Relaxed structures: ZnO

One point defect at a time was put into ZnO: O vacancy; O interstitial. The perfect cell has 36 atoms. Its lattice was held, and the atoms relaxed.

A neutral O vacancy in ZnO (P63mc), 36-atom cell, relaxed in PBE (VASP):
{"group": "R3m", "cell": {"a": 9.861, "c": 15.918}, "sites": [["O", "3a", 0, 0, 0.0711], ["O", "3a", 0, 0, 0.7368], ["O", "9b", 0.1088, 0.2176, 0.2404], ["O", "9b", 0.1105, 0.2209, 0.568], ["O", "9b", 0.1111, 0.2221, 0.9039], ["O", "18c", 0.0003, 0.3302, 0.4046], ["Zn", "3a", 0, 0, 0.2919], ["Zn", "3a", 0, 0, 0.611], ["Zn", "3a", 0, 0, 0.9447], ["Zn", "9b", 0.1018, 0.2036, 0.4402], ["Zn", "9b", 0.1107, 0.2213, 0.1133], ["Zn", "9b", 0.1107, 0.5554, 0.4442], ["Zn", "18c", 0.0001, 0.3339, 0.2774]]}
